Orthorhombic HfZr3N4O2 from first principles

This crystal was derived from Zr2N2O (C2/m) by replacing 25% of the Zr by Hf in an ordered pattern.

Structure relaxed by HSE06 in the program VASP. Also run on that structure: the hybrid TPSSh (VASP). Relaxed separately: r2SCAN (VASP) and the machine-learned potential MACE-MPA-0.

Computing times, on virtual CPUs of a shared Intel Xeon server
Method | k-points | One run
HSE06 (VASP) | 3×3×3 | 5.2 min on 12 CPUs
r2SCAN (VASP) | 5×4×5 | 5 min on 1 CPU
mTASK (VASP) | 5×4×5 | 4.3 min on 1 CPU
TPSSh (VASP) | 3×2×3 | 3.4 min on 6 CPUs
MACE-MPA-0 | n/a | under 1 s on 1 CPU
One run is the wall time to compute the 10-atom cell from scratch, at fixed geometry with those k-points, plus any analysis of its bands, orbitals and charges, which differs between methods. Semilocal runs correct the energies, forces and stresses of HSE06 (VASP) for a coarse k-mesh, and a single run's time leaves them out.

TPSSh is a global hybrid on the meta-GGA TPSS. The HSE06 k-mesh is coarse, which can put its gap about 0.05 eV off.

The crystal is orthorhombic (Amm2). Its primitive cell in fractional coordinates:
a, b, c = 5.645, 5.645, 6.172 Å; α, β, γ = 90°, 117.21°, 90°
N 0.9998 0.7512 0.4986
N 0.4988 0.2488 0.4986
N 0.4988 0.7512 0.4986
N 0.9998 0.2488 0.4986
O 0.0022 0 0.0044
O 0.4994 0.5 0.9988
Hf 0.179 0 0.3581
Zr 0.6771 0.5 0.3541
Zr 0.3216 0.5 0.6433
Zr 0.8234 0 0.6467

Hf has 4 N at 2.13 and 1 O at 1.94 Å; Zr has 4 N at 2.15 and 1 O at 1.95 to 1.96 Å.

Method | Band gap (eV) | Formation energy (eV/atom) | Volume per atom (Å³) | Bulk modulus (GPa)
HSE06 | 2.77 | −2.347 | 17.49 | n/a
r2SCAN | 2.09 | −2.442 | 17.65 | n/a
MACE-MPA-0 | n/a | −2.141 | 18.03 | 131
TPSSh | 2.44 | n/a | n/a | n/a

In HSE06 the gap is indirect; the conduction edge is mainly Zr d and Hf d.

At 0 K, MACE-MPA-0 finds no imaginary vibration in a supercell of 80 atoms.